Relaxed structures: Ag2Zn3Al2

In Ag2Zn3Al2, one Al atom in 8 was replaced by Ga or Cd. All runs used one cell of 28 atoms, in which the atoms and the lattice relaxed.

Ag2Zn3Al2 (C2/m), relaxed in r2SCAN:
{"group": "C2/m", "cell": {"a": 8.639, "b": 3.808, "c": 6.69, "beta": 93.18}, "sites": [["Ag", "4i", 0.0738, 0.5, 0.7141], ["Al", "4i", 0.1411, 0, 0.4148], ["Zn", "2a", 0, 0, 0], ["Zn", "4i", 0.2122, 0.5, 0.1303]]}

Ag2Zn3Al2 (C2/m), relaxed in r2SCAN+D4:
{"group": "C2/m", "cell": {"a": 8.614, "b": 3.793, "c": 6.639, "beta": 93.46}, "sites": [["Ag", "4i", 0.0739, 0.5, 0.7142], ["Al", "4i", 0.1412, 0, 0.415], ["Zn", "2a", 0, 0, 0], ["Zn", "4i", 0.2122, 0.5, 0.1308]]}

Ga substituting for Al in Ag2Zn3Al2 (C2/m), 1 in 8, relaxed in r2SCAN:
28
Lattice="0 7.6282 0 0.275 3.8141 -6.6882 -8.6345 0 0.131" pbc="T T T"
Zn 0.265 3.814 -6.681
Zn -4.038 5.718 -6.613
Zn -4.038 9.539 -6.613
Zn -2.226 3.814 -5.77
Zn -2.264 7.628 -5.804
Zn -6.566 5.73 -5.714
Zn -6.566 9.526 -5.714
Ag -0.454 5.758 -4.788
Ag -0.454 9.498 -4.788
Ag -4.732 3.814 -4.702
Ag -4.756 7.628 -4.696
Al -2.938 5.72 -3.86
Al -2.938 9.536 -3.86
Ga -7.25 3.814 -3.795
Al -7.251 7.628 -3.796
Al -1.076 3.814 -2.782
Al -1.108 7.628 -2.762
Al -5.429 1.903 -2.676
Al -5.429 5.725 -2.676
Ag -3.609 3.814 -1.871
Ag -3.601 7.628 -1.854
Ag -7.924 1.874 -1.767
Ag -7.924 5.754 -1.767
Zn -1.804 1.913 -0.862
Zn -1.804 5.716 -0.862
Zn -6.108 3.814 -0.768
Zn -6.1 7.628 -0.747
Zn -0.002 3.814 -0.034

Ga substituting for Al in Ag2Zn3Al2 (C2/m), 1 in 8, relaxed in PBEsol:
28
Lattice="0 7.5429 0 0.2528 3.7715 -6.7086 -8.5836 0 0.1048" pbc="T T T"
Zn 0.247 3.771 -6.694
Zn -4.035 5.656 -6.652
Zn -4.035 9.43 -6.652
Zn -2.235 3.771 -5.805
Zn -6.545 5.665 -5.757
Zn -2.267 7.543 -5.832
Zn -6.545 9.421 -5.757
Ag -0.469 5.688 -4.799
Ag -0.469 9.398 -4.799
Ag -4.725 3.771 -4.737
Ag -4.747 7.543 -4.729
Al -2.937 5.654 -3.891
Al -2.937 9.432 -3.891
Ga -7.223 3.771 -3.837
Al -7.226 7.543 -3.838
Al -1.072 3.771 -2.781
Al -1.106 7.543 -2.766
Al -5.404 1.885 -2.7
Al -5.404 5.658 -2.7
Ag -3.587 3.771 -1.888
Ag -3.583 7.543 -1.873
Ag -7.878 1.855 -1.793
Ag -7.878 5.688 -1.793
Zn -1.794 1.889 -0.86
Zn -1.794 5.653 -0.86
Zn -6.077 3.771 -0.792
Zn -6.066 7.543 -0.766
Zn -0.003 3.771 -0.026

Ga substituting for Al in Ag2Zn3Al2 (C2/m), 1 in 8, relaxed in r2SCAN+D4:
28
Lattice="0 7.5955 0 0.2885 3.7978 -6.6391 -8.6112 0 0.1484" pbc="T T T"
Zn 0.279 3.798 -6.632
Zn -4.013 5.694 -6.556
Zn -4.013 9.498 -6.556
Zn -2.245 7.596 -5.752
Zn -2.208 3.798 -5.719
Zn -6.535 5.705 -5.653
Zn -6.535 9.486 -5.653
Ag -0.445 5.733 -4.752
Ag -0.445 9.458 -4.752
Ag -4.712 3.798 -4.659
Ag -4.733 7.596 -4.651
Ga -7.224 3.798 -3.752
Al -2.92 5.695 -3.823
Al -7.222 7.596 -3.751
Al -2.92 9.496 -3.823
Al -1.066 3.798 -2.76
Al -1.1 7.596 -2.74
Al -5.41 1.898 -2.649
Al -5.41 5.697 -2.649
Ag -3.592 3.798 -1.847
Ag -3.587 7.596 -1.832
Ag -7.896 1.868 -1.736
Ag -7.896 5.728 -1.736
Zn -1.796 1.904 -0.854
Zn -1.796 5.692 -0.854
Zn -6.089 3.798 -0.751
Zn -6.083 7.596 -0.735
Zn -0.001 3.798 -0.031

Cd substituting for Al in Ag2Zn3Al2 (C2/m), 1 in 8, relaxed in r2SCAN:
28
Lattice="0 7.7371 0 0.3398 3.8685 -6.5911 -8.6915 0 0.2119" pbc="T T T"
Zn -3.986 5.821 -6.476
Zn -3.986 9.653 -6.476
Zn -2.22 7.737 -5.67
Zn -2.168 3.869 -5.641
Zn -6.539 5.836 -5.572
Zn -6.539 9.639 -5.572
Ag -0.432 5.859 -4.722
Ag -0.432 9.615 -4.722
Ag -4.668 3.869 -4.635
Ag -4.742 7.737 -4.577
Al -2.92 5.81 -3.772
Al -2.92 9.664 -3.772
Al -7.273 7.737 -3.69
Cd -7.255 3.869 -3.648
Al -1.113 3.869 -2.686
Al -1.111 7.737 -2.726
Al -5.413 1.884 -2.57
Al -5.413 5.853 -2.57
Ag -3.634 3.869 -1.817
Ag -3.6 7.737 -1.765
Ag -7.96 1.877 -1.651
Ag -7.96 5.86 -1.651
Zn -1.818 1.941 -0.846
Zn -1.818 5.797 -0.846
Zn -6.14 3.869 -0.731
Zn -6.133 7.737 -0.674
Zn -0.002 3.869 -0.034
Zn -0.038 7.737 -0.01

Cd substituting for Al in Ag2Zn3Al2 (C2/m), 1 in 8, relaxed in PBEsol:
28
Lattice="0 7.6133 0 0.3144 3.8067 -6.6456 -8.636 0 0.1831" pbc="T T T"
Zn 0.295 3.807 -6.629
Zn -2.181 3.807 -5.727
Zn -2.229 7.613 -5.74
Zn -6.52 5.736 -5.648
Zn -6.52 9.491 -5.648
Ag -0.453 5.765 -4.753
Ag -0.453 9.462 -4.753
Ag -4.658 3.807 -4.703
Ag -4.732 7.613 -4.634
Al -2.922 5.711 -3.826
Al -7.245 7.613 -3.75
Al -2.922 9.515 -3.826
Cd -7.224 3.807 -3.708
Al -1.09 3.807 -2.695
Al -1.104 7.613 -2.731
Al -5.394 1.867 -2.619
Al -5.394 5.746 -2.619
Ag -3.604 3.807 -1.847
Ag -3.583 7.613 -1.804
Ag -7.913 1.847 -1.684
Ag -7.913 5.766 -1.684
Zn -1.803 1.907 -0.835
Zn -6.11 3.807 -0.755
Zn -1.803 5.706 -0.835
Zn -6.095 7.613 -0.708
Zn -4.308 1.925 0.084
Zn -4.308 5.688 0.084
Zn -8.632 3.807 0.166

Cd substituting for Al in Ag2Zn3Al2 (C2/m), 1 in 8, relaxed in r2SCAN+D4:
28
Lattice="0 7.6947 0 0.3435 3.8474 -6.551 -8.6696 0 0.2167" pbc="T T T"
Zn -3.973 5.789 -6.435
Zn -3.973 9.6 -6.435
Zn -2.159 3.847 -5.605
Zn -2.21 7.695 -5.634
Zn -6.516 5.803 -5.531
Zn -6.516 9.587 -5.531
Ag -0.427 5.826 -4.694
Ag -0.427 9.563 -4.694
Ag -4.653 3.847 -4.602
Ag -4.726 7.695 -4.545
Al -2.908 5.779 -3.745
Al -7.25 7.695 -3.659
Al -2.908 9.611 -3.745
Cd -7.233 3.847 -3.621
Al -1.108 3.847 -2.672
Al -1.106 7.695 -2.707
Al -5.4 1.878 -2.553
Al -5.4 5.817 -2.553
Ag -3.62 3.847 -1.8
Ag -3.592 7.695 -1.752
Ag -7.941 1.869 -1.634
Ag -7.941 5.826 -1.634
Zn -1.814 1.93 -0.84
Zn -1.814 5.765 -0.84
Zn -6.124 3.847 -0.721
Zn -6.12 7.695 -0.67
Zn 0 3.847 -0.033
Zn -0.037 7.695 -0.01
